Relaxed structures: Mg4YPt5

One point defect at a time was put into Mg4YPt5: Pt-on-Mg antisite (10-fold site); Pt vacancy (site 1 of 3). The perfect cell has 40 atoms. Its lattice was held, and the atoms relaxed.

Mg4YPt5 (P4/mmm), relaxed in PBEsol:
{"group": "P4/mmm", "cell": {"a": 3.336, "c": 14.88}, "sites": [["Mg", "2g", 0, 0, 0.2129], ["Mg", "2g", 0, 0, 0.4042], ["Pt", "1d", 0.5, 0.5, 0.5], ["Pt", "2h", 0.5, 0.5, 0.113], ["Pt", "2h", 0.5, 0.5, 0.3062], ["Y", "1a", 0, 0, 0]]}

A neutral Pt-on-Mg antisite (10-fold site) in Mg4YPt5 (P4/mmm), 40-atom cell, relaxed in r2SCAN:
40
Lattice="0 6.696 0 -6.696 0 0 3.348 3.348 14.9749" pbc="T T T"
Y -6.652 6.694 0.026
Pt -1.67 1.581 1.728
Pt -5.022 1.756 1.725
Pt -5.022 4.935 1.725
Pt -1.67 5.11 1.728
Mg -3.208 3.346 3.203
Mg -0.13 3.346 3.206
Mg -3.459 6.694 3.204
Mg 0.129 6.694 3.324
Pt -1.701 1.511 4.618
Pt -5.006 1.88 4.594
Pt -5.006 4.811 4.594
Pt -1.701 5.181 4.618
Mg -0.142 3.346 6.049
Pt 0.225 6.694 6.048
Mg -3.192 3.346 6.051
Mg -3.583 6.694 6.051
Pt -1.699 5.182 7.449
Pt -1.699 8.205 7.449
Pt -5.006 1.882 7.479
Pt -5.006 4.81 7.479
Mg 0.132 6.694 8.794
Mg -3.199 3.346 8.903
Mg -0.14 3.346 8.9
Mg -3.464 6.694 8.902
Pt 1.673 4.902 10.357
Pt -1.666 5.144 10.353
Pt -1.666 8.243 10.353
Pt 1.673 8.485 10.357
Mg 0.103 6.694 11.735
Mg -3.257 3.346 11.764
Mg -0.083 3.346 11.762
Mg -3.437 6.694 11.761
Pt -1.667 5.093 13.245
Pt -1.667 8.295 13.245
Pt 1.68 4.949 13.253
Pt 1.68 8.438 13.253
Y 0.035 6.694 14.971
Y 3.322 6.694 14.973
Y -0.029 10.042 14.973

A neutral Pt-on-Mg antisite (10-fold site) in Mg4YPt5 (P4/mmm), 40-atom cell, relaxed in PBEsol:
40
Lattice="0 6.6725 0 -6.6725 0 0 3.3362 3.3362 14.8798" pbc="T T T"
Y -0.032 3.334 -0.001
Y -6.623 6.67 0.024
Y -3.372 6.67 -0.001
Pt -1.665 1.566 1.696
Pt -5.003 1.762 1.694
Pt -5.003 4.906 1.694
Pt -1.665 5.102 1.696
Mg -3.192 3.334 3.173
Mg -0.137 3.334 3.173
Mg -3.456 6.67 3.173
Mg 0.138 6.67 3.277
Pt -1.686 1.493 4.579
Pt -4.995 1.875 4.558
Pt -4.995 4.793 4.558
Pt -1.686 5.175 4.579
Mg -3.176 3.334 6.008
Mg -0.15 3.334 6.007
Mg -3.567 6.67 6.008
Pt 0.224 6.67 6.004
Pt -4.995 1.876 7.429
Pt -4.995 4.792 7.429
Pt -1.684 5.177 7.402
Pt -1.684 8.163 7.402
Mg -3.182 3.334 8.848
Mg -0.147 3.334 8.848
Mg -3.463 6.67 8.848
Mg 0.142 6.67 8.752
Pt 1.667 4.871 10.301
Pt -1.661 5.139 10.297
Pt -1.661 8.201 10.297
Pt 1.667 8.47 10.301
Mg -3.234 3.334 11.701
Mg -0.095 3.334 11.699
Mg -3.435 6.67 11.698
Mg 0.113 6.67 11.676
Pt 1.674 4.919 13.19
Pt -1.661 5.087 13.182
Pt -1.661 8.253 13.182
Pt 1.674 8.421 13.19
Y 0.042 6.67 14.877

A neutral Pt vacancy (site 1 of 3) in Mg4YPt5 (P4/mmm), 40-atom cell, relaxed in r2SCAN:
{"group": "I4/mmm", "cell": {"a": 6.696, "c": 29.95}, "sites": [["Mg", "16m", 0.2496, 0.2496, 0.1432], ["Mg", "16m", 0.2498, 0.2498, 0.4518], ["Pt", "2a", 0, 0, 0], ["Pt", "4c", 0, 0.5, 0], ["Pt", "4e", 0, 0, 0.0966], ["Pt", "4e", 0, 0, 0.1924], ["Pt", "4e", 0, 0, 0.3064], ["Pt", "4e", 0, 0, 0.4023], ["Pt", "8g", 0, 0.5, 0.0959], ["Pt", "8g", 0, 0.5, 0.1926], ["Y", "8f", 0.25, 0.25, 0.25]]}

A neutral Pt vacancy (site 1 of 3) in Mg4YPt5 (P4/mmm), 40-atom cell, relaxed in PBEsol:
{"group": "I4/mmm", "cell": {"a": 6.672, "c": 29.76}, "sites": [["Mg", "16m", 0.2487, 0.2487, 0.4518], ["Mg", "16m", 0.2492, 0.2492, 0.1436], ["Pt", "2a", 0, 0, 0], ["Pt", "4c", 0, 0.5, 0], ["Pt", "4e", 0, 0, 0.0967], ["Pt", "4e", 0, 0, 0.1931], ["Pt", "4e", 0, 0, 0.3056], ["Pt", "4e", 0, 0, 0.4015], ["Pt", "8g", 0, 0.5, 0.0962], ["Pt", "8g", 0, 0.5, 0.1933], ["Y", "8f", 0.25, 0.25, 0.25]]}
